Relaxed structures: WMo5Al2

In WMo5Al2, every W atom was replaced by V or Ru. Each began in the structure of WMo5Al2, and the atoms and the lattice relaxed within its symmetry.

WMo5Al2 (P-4m2), relaxed in SOGGA11 (VASP):
{"group": "P-4m2", "cell": {"a": 4.942, "c": 4.983}, "sites": [["Al", "2g", 0, 0.5, 0.7473], ["Mo", "1d", 0, 0, 0.5], ["Mo", "4k", 0.2498, 0.5, 0.2481], ["W", "1a", 0, 0, 0]]}

WMo5Al2 (P-4m2), relaxed in r2SCAN+D3(BJ)+SOC (our DFT code):
{"group": "P-4m2", "cell": {"a": 4.918, "c": 4.953}, "sites": [["Al", "2g", 0, 0.5, 0.7484], ["Mo", "1d", 0, 0, 0.5], ["Mo", "4k", 0.2497, 0.5, 0.2485], ["W", "1a", 0, 0, 0]]}

VMo5Al2 (P-4m2), relaxed in PBEsol (our DFT code):
{"group": "P-4m2", "cell": {"a": 4.914, "c": 4.85}, "sites": [["Al", "2g", 0, 0.5, 0.7554], ["Mo", "1d", 0, 0, 0.5], ["Mo", "4k", 0.2495, 0.5, 0.2518], ["V", "1a", 0, 0, 0]]}

VMo5Al2 (P-4m2), relaxed in SOGGA11 (VASP):
{"group": "P-4m2", "cell": {"a": 4.941, "c": 4.911}, "sites": [["Al", "2g", 0, 0.5, 0.7541], ["Mo", "1d", 0, 0, 0.5], ["Mo", "4k", 0.2492, 0.5, 0.2521], ["V", "1a", 0, 0, 0]]}

RuMo5Al2 (P-4m2), relaxed in SOGGA11 (VASP):
{"group": "P-4m2", "cell": {"a": 4.914, "c": 4.948}, "sites": [["Al", "2g", 0, 0.5, 0.7613], ["Mo", "1d", 0, 0, 0.5], ["Mo", "4k", 0.2484, 0.5, 0.2573], ["Ru", "1a", 0, 0, 0]]}

RuMo5Al2 (P-4m2), relaxed in r2SCAN+D3(BJ)+SOC (our DFT code):
{"group": "P-4m2", "cell": {"a": 4.892, "c": 4.918}, "sites": [["Al", "2g", 0, 0.5, 0.7598], ["Mo", "1d", 0, 0, 0.5], ["Mo", "4k", 0.2487, 0.5, 0.2558], ["Ru", "1a", 0, 0, 0]]}
